Monoclinic Co2NiCu5 from first principles

The starting structure is that of Cu (I4/mmm), with 1/8 of the Cu replaced by Ni and 1/4 of the Cu replaced by Co in one ordered arrangement.

We optimised the atoms and lattice with plane-wave PBEsol in VASP, keeping the symmetry. We then ran r2SCAN (VASP) on the result. For comparison we relaxed it with the machine-learned potential PET-OMat-S.

Computing times, on virtual CPUs of a shared Intel Xeon server
Method | k-points | One run
PBEsol (VASP) | 10×10×10 | 4.2 min on 16 CPUs
r2SCAN (VASP) | 10×10×10 | 15 min on 16 CPUs
v2-sregTM (VASP) | 10×10×10 | 11 min on 16 CPUs
PET-OMat-S | n/a | under 1 s on 1 CPU
One run is the wall time to compute the 8-atom cell from scratch, at fixed geometry with those k-points, plus any analysis of its bands, orbitals and charges, which differs between methods.

A machine-learned potential finds that this structure, once disturbed, distorts and gains at least 31 meV per atom. The density of states is a broadened average over interpolated bands, and can be 20% or more from the value at the Fermi level itself. Bulk Co2NiCu5 was computed with parallel spins. At its relaxed geometry under PBEsol, one antiparallel start ends about 125 meV per magnetic atom higher, and no other order was tried.

{"space_group": "C2/m (No. 12)", "abc_angstrom": [5.297, 8.229, 4.807], "angles": [90, 122.65, 90], "sites": [["Co", "2d", 0, 0.5, 0.5], ["Co", "2b", 0, 0.5, 0], ["Ni", "2a", 0, 0, 0], ["Cu", "4e", 0.25, 0.25, 0], ["Cu", "4f", 0.25, 0.25, 0.5], ["Cu", "2c", 0, 0, 0.5]]}

Formation energy (eV/atom): PBEsol gives 0.153, PET-OMat-S gives 0.148
Spin moment per atom (μB): PBEsol gives 0.41, r2SCAN gives 0.51
Volume per atom (Å³): PBEsol gives 11.03, PET-OMat-S gives 11.48
Density of states at E_F (states/eV per atom): PBEsol gives 0.88, r2SCAN gives 0.57

It has no band gap in PBEsol.

At 0 K, PET-OMat-S finds it unstable against strain. In PBEsol it is unstable against its elements.